Relaxed structures: Co3Cu3Al2

Films of Co3Cu3Al2 with (10-10) faces were cut to different thicknesses. Each has the bulk's composition, and bare surfaces. Indices refer to the conventional cell of the ordered crystal (R-3m). On the cubic axes of the simpler crystal in which Cu and Co aren't told apart, (10-10) is of the type {211}. The in-plane lattice was held at the bulk's, and all atoms relaxed.

The (10-10) surface of Co3Cu3Al2 (R-3m), 3.5 Å film, spin-polarized, relaxed in PBEsol:
24
Lattice="4.0361 0 0 0 19.4273 0 0 0 15.3296" pbc="T T F"
Cu 2.018 9.975 6.071
Al 2.018 12.408 6.106
Cu 2.018 7.477 6.296
Al 2.018 2.374 6.452
Cu 2.018 4.867 6.63
Co 2.018 19.336 6.89
Co 2.018 14.484 7.196
Co 2.018 16.867 7.163
Co 0 0.987 7.297
Cu 0 10.401 7.471
Al 0 17.977 7.481
Co 0 3.238 7.665
Cu 0 12.952 7.665
Al 0 7.926 7.848
Cu 0 15.502 7.859
Co 0 5.489 8.033
Co 2.018 11.419 8.133
Co 2.018 9.036 8.167
Co 2.018 6.567 8.44
Cu 2.018 1.608 8.699
Al 2.018 4.102 8.878
Cu 2.018 18.426 9.034
Al 2.018 13.495 9.224
Cu 2.018 15.929 9.259

The (10-10) surface of Co3Cu3Al2 (R-3m), 4.7 Å film, spin-polarized, relaxed in PBEsol:
32
Lattice="4.0361 0 0 0 19.4273 0 0 0 16.4944" pbc="T T F"
Al 2.018 11.349 6.315
Cu 0 15.105 6.408
Cu 2.018 8.828 6.539
Co 2.018 16.422 6.579
Cu 0 12.609 6.687
Co 2.018 13.961 6.688
Cu 2.018 6.245 6.85
Cu 0 10.131 7.009
Al 2.018 1.411 7.203
Cu 2.018 3.856 7.183
Al 0 7.568 7.244
Co 0 5.084 7.706
Al 0 17.081 7.775
Co 2.018 18.434 7.81
Co 0 2.651 7.89
Co 0 0.284 7.984
Co 2.018 12.667 8.511
Co 2.018 10.301 8.604
Co 0 13.945 8.684
Al 2.018 15.298 8.719
Co 2.018 7.868 8.788
Al 2.018 5.384 9.251
Cu 0 9.096 9.311
Al 0 11.54 9.291
Cu 2.018 2.821 9.486
Cu 0 6.707 9.644
Cu 2.018 0.342 9.808
Co 0 18.418 9.806
Co 0 15.957 9.915
Cu 0 4.124 9.955
Cu 2.018 17.274 10.087
Al 0 1.603 10.179

The (10-10) surface of Co3Cu3Al2 (R-3m), 5.8 Å film, spin-polarized, relaxed in PBEsol:
40
Lattice="4.0361 0 0 0 19.4273 0 0 0 17.6592" pbc="T T F"
Al 2.018 1.767 6.332
Cu 2.018 4.206 6.308
Cu 2.018 6.617 6.41
Cu 2.018 9.149 6.572
Co 2.018 18.779 6.631
Al 2.018 11.661 6.714
Co 2.018 16.429 6.79
Co 2.018 14.104 6.862
Co 0 3.154 7.337
Co 0 5.524 7.387
Co 0 0.777 7.463
Al 0 8.004 7.51
Cu 0 10.513 7.649
Al 0 17.8 7.711
Cu 0 12.981 7.798
Cu 0 15.376 7.76
Cu 2.018 2.394 8.623
Al 2.018 4.872 8.561
Co 2.018 7.364 8.631
Cu 2.018 0 8.83
Co 2.018 9.714 8.83
Co 2.018 12.063 9.028
Cu 2.018 17.033 9.036
Al 2.018 14.555 9.098
Al 0 1.628 9.949
Cu 0 4.051 9.899
Cu 0 6.446 9.862
Cu 0 8.914 10.01
Al 0 11.423 10.149
Co 0 18.65 10.196
Co 0 13.904 10.272
Co 0 16.273 10.322
Co 2.018 5.324 10.797
Co 2.018 2.998 10.869
Al 2.018 7.766 10.945
Co 2.018 0.648 11.028
Cu 2.018 10.279 11.087
Cu 2.018 12.81 11.25
Al 2.018 17.66 11.327
Cu 2.018 15.221 11.351
